Relaxed structures: CuPN2

The amount of Mo in CuPN2 was varied, by putting it in place of one P atom in cells of 64, 40 and 16 atoms. In each cell the atoms and the lattice relaxed.

CuPN2 (I-42d), relaxed in PBEsol+U (Quantum ESPRESSO):
{"group": "I-42d", "cell": {"a": 4.478, "c": 7.698}, "sites": [["Cu", "4a", 0, 0, 0], ["N", "8d", 0.166, 0.75, 0.625], ["P", "4b", 0, 0, 0.5]]}

Mo substituting for P in CuPN2 (I-42d), 6.25% Mo, spin-polarized, relaxed in r2SCAN (our DFT code):
{"group": "I-4", "cell": {"a": 8.923, "c": 15.647}, "sites": [["Cu", "2c", 0, 0.5, 0.25], ["Cu", "2d", 0, 0.5, 0.75], ["Cu", "4e", 0, 0, 0.2502], ["Cu", "8g", 0.0003, 0.7535, 0.3764], ["Cu", "8g", 0.0025, 0.7526, 0.878], ["Cu", "8g", 0.245, 0.247, 0.0009], ["Mo", "2a", 0, 0, 0], ["N", "8g", 0.0819, 0.3763, 0.0639], ["N", "8g", 0.0822, 0.3754, 0.563], ["N", "8g", 0.0824, 0.8742, 0.5623], ["N", "8g", 0.0992, 0.8609, 0.0745], ["N", "8g", 0.1222, 0.1685, 0.1876], ["N", "8g", 0.1244, 0.6687, 0.6887], ["N", "8g", 0.126, 0.1682, 0.6875], ["N", "8g", 0.1268, 0.6584, 0.1924], ["P", "2b", 0, 0, 0.5], ["P", "4f", 0, 0.5, 0.0004], ["P", "8g", 0.0001, 0.7501, 0.6257], ["P", "8g", 0.0044, 0.7411, 0.13], ["P", "8g", 0.2478, 0.2488, 0.2491]]}

Mo substituting for P in CuPN2 (I-42d), 6.25% Mo, spin-polarized, relaxed in PBEsol (our DFT code):
{"group": "I-4", "cell": {"a": 8.833, "c": 15.787}, "sites": [["Cu", "2c", 0, 0.5, 0.25], ["Cu", "2d", 0, 0.5, 0.75], ["Cu", "4e", 0, 0, 0.2506], ["Cu", "8g", 0.0001, 0.7536, 0.3762], ["Cu", "8g", 0.0027, 0.7524, 0.8774], ["Cu", "8g", 0.2446, 0.2468, 0.0011], ["Mo", "2a", 0, 0, 0], ["N", "8g", 0.0854, 0.3752, 0.5627], ["N", "8g", 0.0855, 0.3765, 0.0639], ["N", "8g", 0.0859, 0.8741, 0.5621], ["N", "8g", 0.1009, 0.861, 0.0742], ["N", "8g", 0.1227, 0.1652, 0.1878], ["N", "8g", 0.1246, 0.6647, 0.6883], ["N", "8g", 0.1255, 0.1649, 0.6875], ["N", "8g", 0.127, 0.6559, 0.192], ["P", "2b", 0, 0, 0.5], ["P", "4f", 0, 0.5, 0.0005], ["P", "8g", 0.0003, 0.7499, 0.6255], ["P", "8g", 0.0037, 0.7413, 0.1299], ["P", "8g", 0.2485, 0.2488, 0.2493]]}

Mo substituting for P in CuPN2 (I-42d), 6.25% Mo, spin-polarized, relaxed in HSE06 (our DFT code):
{"group": "I-4", "cell": {"a": 8.976, "c": 15.526}, "sites": [["Cu", "2c", 0, 0.5, 0.25], ["Cu", "2d", 0, 0.5, 0.75], ["Cu", "4e", 0, 0, 0.2498], ["Cu", "8g", 0.0004, 0.7531, 0.376], ["Cu", "8g", 0.0018, 0.7515, 0.8767], ["Cu", "8g", 0.2469, 0.2488, 0.0007], ["Mo", "2a", 0, 0, 0], ["N", "8g", 0.0797, 0.3763, 0.0636], ["N", "8g", 0.0801, 0.8744, 0.5624], ["N", "8g", 0.0802, 0.3754, 0.563], ["N", "8g", 0.0958, 0.8621, 0.0737], ["N", "8g", 0.1224, 0.1706, 0.1874], ["N", "8g", 0.1245, 0.6711, 0.6886], ["N", "8g", 0.126, 0.1702, 0.6875], ["N", "8g", 0.1265, 0.6607, 0.1922], ["P", "2b", 0, 0, 0.5], ["P", "4f", 0, 0.5, 0.0002], ["P", "8g", 0.0001, 0.2498, 0.6256], ["P", "8g", 0.0039, 0.7411, 0.1298], ["P", "8g", 0.2478, 0.249, 0.2491]]}

Mo substituting for P in CuPN2 (I-42d), 10% Mo, spin-polarized, relaxed in r2SCAN (our DFT code):
{"group": "I-4", "cell": {"a": 9.974, "c": 7.915}, "sites": [["Cu", "2a", 0, 0, 0], ["Cu", "2c", 0, 0.5, 0.25], ["Cu", "8g", 0.089, 0.2904, 0.5054], ["Cu", "8g", 0.0997, 0.8037, 0.7427], ["Mo", "2b", 0, 0, 0.5], ["N", "8g", 0.0136, 0.6316, 0.8755], ["N", "8g", 0.0303, 0.1875, 0.1175], ["N", "8g", 0.0724, 0.1302, 0.6563], ["N", "8g", 0.083, 0.6658, 0.3676], ["N", "8g", 0.2263, 0.2383, 0.8889], ["P", "2d", 0, 0.5, 0.75], ["P", "8g", 0.1018, 0.304, 0.0017], ["P", "8g", 0.1055, 0.7931, 0.2344]]}

Mo substituting for P in CuPN2 (I-42d), 10% Mo, spin-polarized, relaxed in PBEsol (our DFT code):
{"group": "I-4", "cell": {"a": 9.87, "c": 7.981}, "sites": [["Cu", "2a", 0, 0, 0], ["Cu", "2d", 0, 0.5, 0.75], ["Cu", "8g", 0.0895, 0.7914, 0.2559], ["Cu", "8g", 0.1001, 0.3034, 0.4949], ["Mo", "2c", 0, 0.5, 0.25], ["N", "8g", 0.0171, 0.133, 0.6257], ["N", "8g", 0.0322, 0.6848, 0.8682], ["N", "8g", 0.0713, 0.6319, 0.4048], ["N", "8g", 0.0803, 0.1646, 0.1185], ["N", "8g", 0.2282, 0.7392, 0.6378], ["P", "2b", 0, 0, 0.5], ["P", "8g", 0.1018, 0.804, 0.7513], ["P", "8g", 0.105, 0.2931, 0.9853]]}

Mo substituting for P in CuPN2 (I-42d), 10% Mo, spin-polarized, relaxed in HSE06 (our DFT code):
{"group": "I-4", "cell": {"a": 10.034, "c": 7.849}, "sites": [["Cu", "2a", 0, 0, 0], ["Cu", "2c", 0, 0.5, 0.25], ["Cu", "8g", 0.091, 0.2941, 0.5054], ["Cu", "8g", 0.0997, 0.8031, 0.746], ["Mo", "2b", 0, 0, 0.5], ["N", "8g", 0.0113, 0.631, 0.8753], ["N", "8g", 0.0295, 0.1888, 0.1183], ["N", "8g", 0.0729, 0.1277, 0.6534], ["N", "8g", 0.0849, 0.6666, 0.3681], ["N", "8g", 0.2243, 0.2373, 0.8881], ["P", "2d", 0, 0.5, 0.75], ["P", "8g", 0.1019, 0.3034, 0.0018], ["P", "8g", 0.1054, 0.793, 0.2352]]}

Mo substituting for P in CuPN2 (I-42d), 25% Mo, spin-polarized, relaxed in r2SCAN (our DFT code):
16
Lattice="-2.2256 2.2039 4.0815 2.2256 -2.2039 4.0815 4.5379 4.4946 0" pbc="T T T"
Mo 2.247 0.022 2.044
Cu 0.022 2.226 2.046
Cu 4.516 2.269 2.095
N 3.379 3.695 3.003
N 0.94 0.82 3.218
Cu 2.273 -2.056 4.071
Cu 2.221 2.1 4.071
P 0.196 4.49 4.088
P 4.385 4.455 4.088
N -0.997 1.01 5
N 1.04 3.441 5
N 3.816 1.145 5.088
N 5.217 3.393 5.088
P 4.516 2.269 6.1
N 3.428 3.047 7.085
N 1.329 1.427 7.3

Mo substituting for P in CuPN2 (I-42d), 25% Mo, spin-polarized, relaxed in PBEsol (our DFT code):
16
Lattice="-2.2036 2.1825 4.1027 2.2036 -2.1825 4.1027 4.4915 4.4494 0" pbc="T T T"
Cu 0.021 2.204 2.052
Cu 4.47 2.246 2.11
N 3.34 3.627 3.031
N 0.929 0.827 3.225
Cu 2.246 -2.041 4.071
Cu 2.203 2.083 4.071
P 0.192 4.446 4.117
P 4.342 4.41 4.117
N -1.01 1.006 5.029
N 1.052 3.401 5.029
N 3.748 1.132 5.123
N 5.193 3.36 5.123
P 4.47 2.246 6.139
Mo 0.021 2.204 6.151
N 3.398 3.047 7.134
N 1.317 1.398 7.328

Mo substituting for P in CuPN2 (I-42d), 25% Mo, spin-polarized, relaxed in PBEsol+U (Quantum ESPRESSO):
16
Lattice="-2.2319 2.2157 4.0768 2.2319 -2.2157 4.0768 4.5429 4.5107 0" pbc="T T T"
Cu 0.02 2.236 2.04
Cu 4.523 2.275 2.096
N 3.382 3.708 3.008
N 0.959 0.806 3.203
Cu 2.264 -2.094 4.05
Cu 2.239 2.134 4.05
P 0.181 4.519 4.088
P 4.402 4.463 4.088
N -0.975 1.024 5.002
N 1.014 3.447 5.002
N 3.816 1.149 5.089
N 5.23 3.402 5.089
Mo 0.02 2.236 6.112
P 4.523 2.275 6.099
N 3.433 3.059 7.085
N 1.313 1.45 7.28

Mo substituting for P in CuPN2 (I-42d), 25% Mo, spin-polarized, relaxed in HSE06 (our DFT code):
16
Lattice="-2.2388 2.2248 4.0595 2.2388 -2.2248 4.0595 4.5445 4.5168 0" pbc="T T T"
Mo 2.256 0.017 2.036
Cu 0.017 2.242 2.038
Cu 4.528 2.275 2.083
N 3.385 3.735 2.989
N 0.967 0.794 3.199
Cu 2.271 -2.115 4.041
Cu 2.24 2.148 4.041
P 0.172 4.532 4.067
P 4.406 4.468 4.067
N -0.951 1.024 4.975
N 0.985 3.459 4.975
N 3.84 1.149 5.063
N 5.216 3.402 5.063
P 4.528 2.275 6.069
N 3.432 3.04 7.048
N 1.305 1.465 7.259
